Relaxed structures: MoRu

One point defect at a time was put into strained MoRu: Ru vacancy; Mo-on-Ru antisite. The perfect cell has 36 atoms. Its lattice was held, and the atoms relaxed.

MoRu (P-6m2), under +1.2% of biaxial strain in the (0001) plane, relaxed in PBEsol:
{"group": "P-6m2", "cell": {"a": 2.772, "c": 4.367}, "sites": [["Mo", "1f", "2/3", "1/3", 0.5], ["Ru", "1a", 0, 0, 0]]}

A neutral Ru vacancy in MoRu (P-6m2), under +1.2% of biaxial strain in the (0001) plane, 36-atom cell, relaxed in PBEsol:
{"group": "P-6m2", "cell": {"a": 8.316, "c": 8.735}, "sites": [["Mo", "6n", 0.11, 0.2199, 0.2437], ["Mo", "6n", 0.1113, 0.5557, 0.2524], ["Mo", "6n", 0.4449, 0.2224, 0.2504], ["Ru", "1b", 0, 0, 0.5], ["Ru", "1c", "1/3", "2/3", 0], ["Ru", "1d", "1/3", "2/3", 0.5], ["Ru", "1e", "2/3", "1/3", 0], ["Ru", "1f", "2/3", "1/3", 0.5], ["Ru", "6l", 0.001, 0.3392, 0], ["Ru", "6m", 0.0014, 0.3319, 0.5]]}

A neutral Mo-on-Ru antisite in MoRu (P-6m2), under +1.2% of biaxial strain in the (0001) plane, 36-atom cell, relaxed in PBEsol:
{"group": "P-6m2", "cell": {"a": 8.316, "c": 8.735}, "sites": [["Mo", "1a", 0, 0, 0], ["Mo", "6n", 0.1113, 0.5556, 0.2496], ["Mo", "6n", 0.1113, 0.2226, 0.2525], ["Mo", "6n", 0.4442, 0.2221, 0.2491], ["Ru", "1b", 0, 0, 0.5], ["Ru", "1c", "1/3", "2/3", 0], ["Ru", "1d", "1/3", "2/3", 0.5], ["Ru", "1e", "2/3", "1/3", 0], ["Ru", "1f", "2/3", "1/3", 0.5], ["Ru", "6l", 0.3359, 0.0005, 0], ["Ru", "6m", 0.3337, 0, 0.5]]}
